Relaxed structures: PtGeO2

In PtGeO2, every Pt atom was replaced by Mg, Mn or Zn. Each began in the structure of PtGeO2, and the atoms and the lattice relaxed within its symmetry.

MgGeO2 (P4mm), unstable to distortion according to a learned potential, relaxed in rev-vdW-DF2 (VASP):
{"group": "P4mm", "cell": {"a": 3.774, "c": 4.364}, "sites": [["Ge", "1b", 0.5, 0.5, 0.69], ["Mg", "1a", 0, 0, 0.3515], ["O", "2c", 0, 0.5, 0.4793]]}

ZnGeO2 (P4mm), held on the lattice of PtGeO2, relaxed in rev-vdW-DF2 (VASP):
{"group": "P4mm", "cell": {"a": 3.925, "c": 3.621}, "sites": [["Ge", "1b", 0.5, 0.5, 0.7177], ["O", "2c", 0, 0.5, 0.4698], ["Zn", "1a", 0, 0, 0.3427]]}
